Relaxed structures: HfZrSi2O8

In HfZrSi2O8, one Si atom in 6 (site 1 of 2) was replaced by Al or Bi. All runs used one cell of 36 atoms, in which the atoms and the lattice relaxed.

Al substituting for Si (site 1 of 2) in HfZrSi2O8 (I-4m2), 1 in 6, spin-polarized, relaxed in PBE (VASP):
{"group": "I-4m2", "cell": {"a": 6.66, "c": 18.213}, "sites": [["Al", "2a", 0, 0, 0], ["Hf", "2c", 0, 0.5, 0.25], ["Hf", "4f", 0, 0.5, 0.5864], ["O", "8i", 0, 0.1844, 0.6075], ["O", "8i", 0, 0.1863, 0.2735], ["O", "8i", 0, 0.192, 0.935], ["O", "8i", 0, 0.3158, 0.4774], ["O", "8i", 0, 0.3159, 0.8089], ["O", "8i", 0, 0.3178, 0.1435], ["Si", "2d", 0, 0.5, 0.75], ["Si", "4e", 0, 0, 0.3326], ["Si", "4f", 0, 0.5, 0.0825], ["Zr", "2b", 0, 0, 0.5], ["Zr", "4e", 0, 0, 0.1651]]}

Bi substituting for Si (site 1 of 2) in HfZrSi2O8 (I-4m2), 1 in 6, spin-polarized, relaxed in PBE (VASP):
36
Lattice="0.0017 6.7134 -0.0428 6.6619 0.0017 -0.0022 -3.3287 -3.2975 -9.2644" pbc="T T T"
O -1.323 -3.011 -9.081
O 1.315 -2.991 -9.091
O -1.209 0.005 -8.179
O 1.193 0.002 -8.18
Bi 0.01 2.804 -7.834
Zr 3.323 0.019 -7.732
O 3.323 -2.093 -7.312
O 3.317 2.154 -7.264
O -0.01 -2.292 -6.455
Hf -0.009 -0.29 -6.26
Si 3.322 3.424 -6.204
O -0.017 1.767 -5.959
O 2.092 -0.056 -5.787
O 4.549 -0.058 -5.788
O 2.115 3.434 -5.061
O 4.528 3.436 -5.06
Si 3.321 0.002 -4.682
Zr -0.01 3.402 -4.531
O -0.009 -1.066 -4.276
O -0.006 1.518 -3.742
O 3.322 1.277 -3.616
O 3.321 -1.189 -3.528
Hf 3.321 3.43 -3.177
Si -0.009 0.061 -3.092
O 1.245 3.579 -2.633
O 5.398 3.577 -2.634
O 1.217 -0.074 -2.024
O 5.427 -0.075 -2.028
Zr 3.323 0.103 -1.646
Si -0.009 3.467 -1.555
O 3.318 2.238 -1.283
O 3.325 4.704 -1.006
O -0.006 2.183 -0.52
O -0.01 4.64 -0.392
Hf -0.006 0.054 -0.157
Si 3.321 3.346 -0.075
